Relaxed structures: Sc3InHf2N6

One point defect at a time was put into Sc3InHf2N6: Sc-on-Hf antisite (site 1 of 2); Hf vacancy (site 2 of 2); B interstitial. The perfect cell has 24 atoms. Its lattice was held, and the atoms relaxed.

Sc3InHf2N6 (Pm), relaxed in r2SCAN:
{"group": "Pm", "cell": {"a": 5.568, "b": 3.205, "c": 7.858, "beta": 90.1}, "sites": [["Hf", "1a", 0.3355, 0, 0.3245], ["Hf", "1b", 0.164, 0.5, 0.6699], ["In", "1a", 0.6681, 0, 0.6694], ["N", "1a", 0.0121, 0, 0.5001], ["N", "1a", 0.3236, 0, 0.8302], ["N", "1a", 0.663, 0, 0.1678], ["N", "1b", 0.1697, 0.5, 0.1692], ["N", "1b", 0.4907, 0.5, 0.4969], ["N", "1b", 0.8416, 0.5, 0.8321], ["Sc", "1a", 0.9974, 0, 0.0082], ["Sc", "1b", 0.4996, 0.5, 0.0019], ["Sc", "1b", 0.8346, 0.5, 0.3296]]}

Sc3InHf2N6 (Pm), relaxed in PBEsol:
{"group": "Pm", "cell": {"a": 5.537, "b": 3.187, "c": 7.811, "beta": 90.13}, "sites": [["Hf", "1a", 0.1641, 0, 0.6696], ["Hf", "1b", 0.3355, 0.5, 0.3246], ["In", "1b", 0.6681, 0.5, 0.6698], ["N", "1a", 0.1691, 0, 0.1685], ["N", "1a", 0.4911, 0, 0.4963], ["N", "1a", 0.8419, 0, 0.8337], ["N", "1b", 0.0121, 0.5, 0.499], ["N", "1b", 0.3229, 0.5, 0.8317], ["N", "1b", 0.6636, 0.5, 0.1674], ["Sc", "1a", 0.4994, 0, 0.0019], ["Sc", "1a", 0.8348, 0, 0.3295], ["Sc", "1b", 0.9975, 0.5, 0.0081]]}

A neutral Sc-on-Hf antisite (site 1 of 2) in Sc3InHf2N6 (Pm), 24-atom cell, relaxed in r2SCAN:
24
Lattice="0 -6.4101 0 5.5679 -3.2051 -0.005 -0.007 3.2051 7.8576" pbc="T T T"
N 3.769 -6.41 1.329
N 0.878 -4.814 1.309
N 3.771 -3.205 1.322
N 0.878 -1.596 1.309
Hf 4.646 -8.01 2.601
In 1.858 -6.41 2.614
Hf 4.646 -4.81 2.601
In 1.844 -3.205 2.602
N 5.504 -6.41 3.909
N 2.833 -4.792 3.944
N 5.495 -3.205 3.923
N 2.833 -1.618 3.944
Hf 3.697 -3.205 5.304
Sc 0.917 -1.6 5.267
Sc 3.692 0 5.283
Sc 0.917 1.6 5.267
N 4.621 -4.787 6.529
N 1.87 -3.205 6.533
N 4.621 -1.623 6.529
N 1.849 0 6.551
Sc 2.78 -4.815 7.833
Sc 0.002 -3.205 7.794
Sc 2.78 -1.595 7.833
Sc 0.015 0 7.814

A neutral Sc-on-Hf antisite (site 1 of 2) in Sc3InHf2N6 (Pm), 24-atom cell, relaxed in PBEsol:
24
Lattice="0 -6.3741 0 5.5371 -3.187 -0.0063 -0.0089 3.187 7.8106" pbc="T T T"
N 3.752 -6.374 1.308
N 0.872 -4.788 1.291
N 3.753 -3.187 1.303
N 0.872 -1.587 1.291
Hf 4.62 -7.965 2.586
In 1.848 -6.374 2.597
Hf 4.62 -4.783 2.586
In 1.831 -3.187 2.585
N 5.469 -6.374 3.896
N 2.816 -4.767 3.927
N 5.464 -3.187 3.907
N 2.816 -1.607 3.927
Sc 0.91 -1.591 5.236
Sc 0.91 1.591 5.236
Hf 3.676 -3.187 5.271
Sc 3.67 0 5.252
N 4.596 -4.763 6.491
N 1.855 -3.187 6.497
N 4.596 -1.611 6.491
N 1.838 0 6.511
Sc 0 -3.187 7.748
Sc 2.763 -4.787 7.786
Sc 2.763 -1.587 7.786
Sc 0.013 0 7.767

A neutral Hf vacancy (site 2 of 2) in Sc3InHf2N6 (Pm), 24-atom cell, relaxed in r2SCAN:
23
Lattice="0 -6.4101 0 5.5679 -3.2051 -0.005 -0.007 3.2051 7.8576" pbc="T T T"
Sc 2.83 -4.808 0.046
Sc 5.566 -6.345 0.06
Sc 5.566 -3.27 0.06
N 3.738 -6.535 1.232
N 3.738 -3.08 1.232
N 0.992 -1.603 1.153
N 0.862 -4.808 1.308
Hf 4.62 -8.013 2.545
In 1.816 -3.19 2.594
In 1.816 -0.015 2.594
N 5.526 -6.518 4.046
N 5.526 -3.097 4.046
N 2.837 -1.603 3.966
N 2.734 -4.808 4.106
Hf 3.734 -6.362 5.185
Hf 3.734 -3.253 5.185
Sc 0.905 -1.603 5.23
Sc 0.918 1.603 5.27
N 4.621 -4.808 6.429
N 1.885 -3.154 6.535
N 1.885 -0.051 6.535
N 4.599 -1.603 6.577
Sc 2.774 -4.808 7.839

A neutral Hf vacancy (site 2 of 2) in Sc3InHf2N6 (Pm), 24-atom cell, relaxed in PBEsol:
23
Lattice="0 -6.3741 0 5.5371 -3.187 -0.0063 -0.0089 3.187 7.8106" pbc="T T T"
Sc 2.814 -4.781 0.046
Sc 5.536 -6.314 0.052
Sc 5.536 -3.247 0.052
N 0.98 -1.594 1.141
N 3.723 -6.493 1.22
N 3.723 -3.068 1.22
N 0.855 -4.781 1.285
Hf 4.598 -7.968 2.534
In 1.808 -3.173 2.576
In 1.808 -0.014 2.576
N 2.82 -1.594 3.949
N 5.492 -6.477 4.02
N 5.492 -3.084 4.02
N 2.72 -4.781 4.078
Hf 3.708 -6.331 5.162
Hf 3.708 -3.231 5.162
Sc 0.896 -1.594 5.196
Sc 0.911 1.594 5.239
N 4.597 -4.781 6.4
N 1.871 -3.138 6.497
N 4.573 -1.594 6.536
N 1.871 -0.049 6.497
Sc 2.758 -4.781 7.793

A neutral B interstitial in Sc3InHf2N6 (Pm), 24-atom cell, relaxed in r2SCAN:
25
Lattice="0 -6.4101 0 5.5679 -3.2051 -0.005 -0.007 3.2051 7.8576" pbc="T T T"
Sc 2.772 -4.808 0
N 0.659 -1.603 0.569
N 3.843 -6.372 1.312
N 0.849 -4.808 1.26
N 3.843 -3.244 1.312
B 1.281 -1.603 1.789
Hf 4.735 -4.808 2.508
Hf 4.607 -1.603 2.625
In 1.896 -6.274 2.724
In 1.896 -3.341 2.724
N 5.441 -6.483 4.01
N 2.851 -4.808 4
N 5.441 -3.132 4.01
N 2.921 -1.603 4.092
Sc 0.926 -1.603 5.223
Hf 3.676 -3.186 5.302
Hf 3.676 -0.019 5.302
Sc 0.84 1.603 5.316
N 4.584 -4.808 6.449
N 1.862 -3.158 6.502
N 4.523 -1.603 6.473
N 1.862 -0.047 6.502
Sc 5.515 -6.305 7.77
Sc 5.515 -3.31 7.77
Sc 2.726 1.603 7.841

A neutral B interstitial in Sc3InHf2N6 (Pm), 24-atom cell, relaxed in PBEsol:
25
Lattice="0 -6.3741 0 5.5371 -3.187 -0.0063 -0.0089 3.187 7.8106" pbc="T T T"
Sc 2.753 -4.781 0.003
N 0.669 -1.594 0.62
N 0.831 -4.781 1.239
N 3.803 -6.332 1.286
N 3.803 -3.229 1.286
B 1.32 -1.594 1.802
Hf 4.696 -4.781 2.499
Hf 4.564 -1.594 2.593
In 1.873 -6.218 2.729
In 1.873 -3.343 2.729
N 5.409 -6.441 3.97
N 2.863 -4.781 3.977
N 5.409 -3.12 3.97
N 2.902 -1.594 4.074
Sc 0.918 -1.594 5.195
Hf 3.654 -3.164 5.273
Hf 3.654 -0.023 5.273
Sc 0.833 1.594 5.273
N 4.563 -4.781 6.415
N 4.518 -1.594 6.448
N 1.84 -3.151 6.464
N 1.84 -0.036 6.464
Sc 5.479 -6.279 7.7
Sc 5.479 -3.282 7.7
Sc 2.729 1.594 7.765
